Relaxed structures: LiTaO3

Shear strain was applied to LiTaO3 between [0001] and [11-20]. The strain is the decrease of the right angle between them, in hundredths of a radian. Only the atoms relaxed in the strained cells.

LiTaO3 (R3c), +1.12% shear strain between [0001] and [11-20], relaxed in HSE06 (VASP):
10
Lattice="-4.5801 2.5443 1.4838 -4.5945 -0.0257 -2.9676 -4.6089 -2.5957 1.4838" pbc="T T T"
O -7.519 -1.053 -1.65
O -5.202 0.896 -1.27
O -5.213 -1.592 -0.18
Li -13.759 -0.077 -0.004
Ta -10.764 -0.05 0.004
Li -6.863 -0.038 0.002
Ta -3.872 -0.012 -0.004
O -7.487 1.896 -0.041
O -5.215 0.599 1.436
O -7.515 -0.979 1.708

LiTaO3 (R3c), +1.12% shear strain between [0001] and [11-20], relaxed in PBEsol (VASP):
10
Lattice="-4.5786 2.5464 1.485 -4.593 -0.0257 -2.97 -4.6074 -2.5978 1.485" pbc="T T T"
O -7.515 -1.051 -1.644
O -5.198 0.892 -1.278
O -5.207 -1.594 -0.174
Li -13.752 -0.078 -0.004
Ta -10.768 -0.051 0.004
Li -6.863 -0.039 0.004
Ta -3.878 -0.013 -0.004
O -7.481 1.891 -0.044
O -5.212 0.607 1.434
O -7.51 -0.973 1.705

LiTaO3 (R3c), +1.12% shear strain between [0001] and [11-20], relaxed in r2SCAN (VASP):
10
Lattice="-4.5929 2.5422 1.4826 -4.6074 -0.0257 -2.9652 -4.6218 -2.5936 1.4826" pbc="T T T"
O -7.547 -1.047 -1.633
O -5.223 0.885 -1.282
O -5.233 -1.596 -0.164
Li -13.772 -0.076 -0.006
Ta -10.793 -0.051 0.004
Li -6.872 -0.041 0.003
Ta -3.883 -0.012 -0.004
O -7.514 1.878 -0.045
O -5.234 0.616 1.433
O -7.542 -0.966 1.693

LiTaO3 (R3c), +2.25% shear strain between [0001] and [11-20], relaxed in HSE06 (VASP):
10
Lattice="-4.5656 2.5184 1.4838 -4.5945 -0.0516 -2.9676 -4.6234 -2.6216 1.4838" pbc="T T T"
O -7.533 -1.098 -1.644
O -5.196 0.86 -1.275
O -5.217 -1.624 -0.187
Li -13.757 -0.153 -0.006
Ta -10.763 -0.102 0.008
Li -6.86 -0.077 0.006
Ta -3.87 -0.024 -0.007
O -7.468 1.852 -0.039
O -5.221 0.567 1.433
O -7.524 -1.026 1.711

LiTaO3 (R3c), +2.25% shear strain between [0001] and [11-20], relaxed in PBEsol (VASP):
10
Lattice="-4.5641 2.5204 1.485 -4.593 -0.0517 -2.97 -4.622 -2.6238 1.485" pbc="T T T"
O -7.53 -1.095 -1.636
O -5.191 0.857 -1.284
O -5.21 -1.625 -0.182
Li -13.751 -0.156 -0.008
Ta -10.767 -0.104 0.008
Li -6.861 -0.079 0.008
Ta -3.877 -0.025 -0.007
O -7.46 1.847 -0.04
O -5.219 0.575 1.43
O -7.519 -1.02 1.71

LiTaO3 (R3c), +2.25% shear strain between [0001] and [11-20], relaxed in r2SCAN (VASP):
10
Lattice="-4.5783 2.5163 1.4826 -4.6074 -0.0516 -2.9652 -4.6364 -2.6195 1.4826" pbc="T T T"
O -7.56 -1.091 -1.627
O -5.218 0.849 -1.287
O -5.238 -1.628 -0.17
Li -13.773 -0.153 -0.005
Ta -10.793 -0.102 0.008
Li -6.861 -0.08 0.008
Ta -3.882 -0.024 -0.008
O -7.497 1.834 -0.044
O -5.241 0.584 1.429
O -7.551 -1.014 1.696

LiTaO3 (R3c), +3.38% shear strain between [0001] and [11-20], relaxed in HSE06 (VASP):
10
Lattice="-4.551 2.4925 1.4838 -4.5945 -0.0776 -2.9676 -4.638 -2.6476 1.4838" pbc="T T T"
O -7.547 -1.142 -1.637
O -5.191 0.824 -1.281
O -5.221 -1.656 -0.193
Li -13.752 -0.229 -0.007
Ta -10.761 -0.154 0.012
Li -6.86 -0.116 0.008
Ta -3.869 -0.036 -0.011
O -7.449 1.808 -0.037
O -5.226 0.535 1.43
O -7.533 -1.073 1.715

LiTaO3 (R3c), +3.38% shear strain between [0001] and [11-20], relaxed in PBEsol (VASP):
10
Lattice="-4.5496 2.4945 1.485 -4.593 -0.0776 -2.97 -4.6365 -2.6497 1.485" pbc="T T T"
O -7.545 -1.139 -1.628
O -5.185 0.821 -1.291
O -5.213 -1.656 -0.189
Ta -10.765 -0.156 0.012
Li -6.86 -0.119 0.012
Ta -3.875 -0.038 -0.01
O -7.44 1.803 -0.037
O -5.225 0.544 1.426
O -7.528 -1.067 1.715
Li -9.156 -0.156 2.959

LiTaO3 (R3c), +3.38% shear strain between [0001] and [11-20], relaxed in r2SCAN (VASP):
10
Lattice="-4.5638 2.4904 1.4826 -4.6074 -0.0775 -2.9652 -4.651 -2.6454 1.4826" pbc="T T T"
O -7.572 -1.133 -1.621
O -5.213 0.813 -1.292
O -5.241 -1.66 -0.177
Li -13.775 -0.234 0.001
Ta -10.79 -0.154 0.012
Li -6.862 -0.12 0.01
Ta -3.879 -0.035 -0.011
O -7.48 1.791 -0.044
O -5.245 0.553 1.426
O -7.558 -1.06 1.697
